Relaxed structures: Pd5Sn

Films of Pd5Sn with (100) faces were cut to different thicknesses. Each has the bulk's composition, and bare surfaces. Indices refer to the conventional cell of the ordered crystal (C2/m). On the cubic axes of the simpler crystal in which Pd and Sn aren't told apart, (100) is of the type {110}. The in-plane lattice was held at the bulk's, and all atoms relaxed.

Pd5Sn (C2/m), relaxed in r2SCAN:
{"group": "C2/m", "cell": {"a": 8.69, "b": 4.038, "c": 5.578, "beta": 106.8}, "sites": [["Pd", "2a", 0, 0, 0], ["Pd", "4i", 0.1658, 0.5, 0.3321], ["Pd", "4i", 0.1673, 0.5, 0.8348], ["Sn", "2c", 0, 0, 0.5]]}

Pd5Sn (C2/m), relaxed in PBEsol:
{"group": "C2/m", "cell": {"a": 8.631, "b": 4.003, "c": 5.541, "beta": 106.81}, "sites": [["Pd", "2a", 0, 0, 0], ["Pd", "4i", 0.1657, 0.5, 0.3314], ["Pd", "4i", 0.168, 0.5, 0.8359], ["Sn", "2c", 0, 0, 0.5]]}

The (100) surface of Pd5Sn (C2/m), 4.1 Å film, relaxed in r2SCAN:
6
Lattice="5.5784 0 0 0 4.0374 0 0 0 15.7756" pbc="T T F"
Pd 2.654 0 6.571
Pd 5.435 0 6.571
Pd 1.256 2.019 7.888
Sn 4.045 2.019 7.888
Pd 2.654 0 9.204
Pd 5.435 0 9.204

The (100) surface of Pd5Sn (C2/m), 4.1 Å film, relaxed in PBEsol:
6
Lattice="5.5411 0 0 0 4.0031 0 0 0 15.7756" pbc="T T F"
Pd 2.632 0 6.579
Pd 5.404 0 6.578
Pd 1.247 2.002 7.888
Sn 4.018 2.002 7.888
Pd 2.632 0 9.197
Pd 5.404 0 9.197

The (100) surface of Pd5Sn (C2/m), 8.3 Å film, relaxed in r2SCAN:
12
Lattice="5.5784 0 0 0 4.0374 0 0 0 19.9058" pbc="T T F"
Pd 2.571 0 6.554
Pd 5.34 0 6.611
Sn 3.953 2.019 7.814
Pd 1.167 2.019 7.873
Pd 2.574 0 9.247
Pd 5.393 0 9.323
Pd 3.952 2.019 10.583
Pd 1.193 2.019 10.659
Pd 2.6 0 12.033
Sn 5.392 0 12.092
Pd 4.005 2.019 13.294
Pd 1.196 2.019 13.352

The (100) surface of Pd5Sn (C2/m), 8.3 Å film, relaxed in PBEsol:
12
Lattice="5.5411 0 0 0 4.0031 0 0 0 19.9058" pbc="T T F"
Pd 2.556 0 6.584
Pd 5.323 0 6.63
Sn 3.936 2.002 7.824
Pd 1.164 2.002 7.893
Pd 2.554 0 9.257
Pd 5.359 0 9.325
Pd 1.187 2.002 10.648
Pd 3.924 2.002 10.58
Pd 2.577 0 12.012
Sn 5.347 0 12.082
Pd 1.185 2.002 13.322
Pd 3.96 2.002 13.276

The (100) surface of Pd5Sn (C2/m), 12.4 Å film, relaxed in r2SCAN:
18
Lattice="5.5784 0 0 0 4.0374 0 0 0 24.036" pbc="T T F"
Pd 2.582 0 6.565
Pd 5.349 0 6.583
Sn 3.956 2.019 7.814
Pd 1.17 2.019 7.85
Pd 2.554 0 9.264
Pd 5.367 0 9.28
Pd 3.918 2.019 10.612
Pd 1.145 2.019 10.654
Pd 2.511 0 12.018
Sn 5.3 0 12.018
Pd 1.104 2.019 13.424
Pd 3.877 2.019 13.382
Pd 2.468 0 14.772
Pd 5.233 0 14.756
Sn 1.067 2.019 16.222
Pd 3.852 2.019 16.186
Pd 2.44 0 17.471
Pd 5.251 0 17.453

The (100) surface of Pd5Sn (C2/m), 12.4 Å film, relaxed in PBEsol:
18
Lattice="5.5411 0 0 0 4.0031 0 0 0 24.036" pbc="T T F"
Pd 2.558 0 6.605
Pd 5.322 0 6.616
Sn 3.931 2.002 7.837
Pd 1.161 2.002 7.885
Pd 2.532 0 9.287
Pd 5.332 0 9.297
Pd 3.889 2.002 10.621
Pd 1.143 2.002 10.658
Pd 2.494 0 12.018
Sn 5.265 0 12.018
Pd 1.099 2.002 13.415
Pd 3.845 2.002 13.378
Pd 2.457 0 14.749
Pd 5.198 0 14.739
Sn 1.058 2.002 16.199
Pd 3.827 2.002 16.151
Pd 2.43 0 17.431
Pd 5.207 0 17.42

The (100) surface of Pd5Sn (C2/m), 16.5 Å film, relaxed in r2SCAN:
24
Lattice="5.5784 0 0 0 4.0374 0 0 0 28.1663" pbc="T T F"
Pd 2.57 0 6.562
Pd 5.343 0 6.573
Pd 1.159 2.019 7.837
Sn 3.949 2.019 7.801
Pd 2.539 0 9.252
Pd 5.344 0 9.271
Pd 1.127 2.019 10.634
Pd 3.898 2.019 10.613
Pd 2.497 0 11.998
Sn 5.28 0 12.006
Pd 1.073 2.019 13.395
Pd 3.846 2.019 13.394
Pd 2.432 0 14.773
Pd 5.205 0 14.771
Sn 0.997 2.019 16.16
Pd 3.781 2.019 16.168
Pd 5.151 0 17.532
Pd 2.38 0 17.553
Pd 0.933 2.019 18.895
Pd 3.738 2.019 18.915
Pd 5.118 0 20.329
Sn 2.329 0 20.365
Pd 0.935 2.019 21.594
Pd 3.708 2.019 21.605

The (100) surface of Pd5Sn (C2/m), 16.5 Å film, relaxed in PBEsol:
24
Lattice="5.5411 0 0 0 4.0031 0 0 0 28.1663" pbc="T T F"
Pd 2.546 0 6.613
Pd 5.315 0 6.62
Sn 3.923 2.002 7.837
Pd 1.152 2.002 7.884
Pd 2.52 0 9.288
Pd 5.312 0 9.302
Pd 3.871 2.002 10.637
Pd 1.126 2.002 10.651
Pd 2.48 0 12.013
Sn 5.245 0 12.021
Pd 1.068 2.002 13.397
Pd 3.815 2.002 13.403
Pd 2.421 0 14.763
Pd 5.167 0 14.769
Sn 0.991 2.002 16.145
Pd 3.756 2.002 16.153
Pd 2.365 0 17.529
Pd 5.11 0 17.515
Pd 0.924 2.002 18.865
Pd 3.716 2.002 18.878
Sn 2.312 0 20.33
Pd 5.084 0 20.282
Pd 0.921 2.002 21.546
Pd 3.69 2.002 21.553
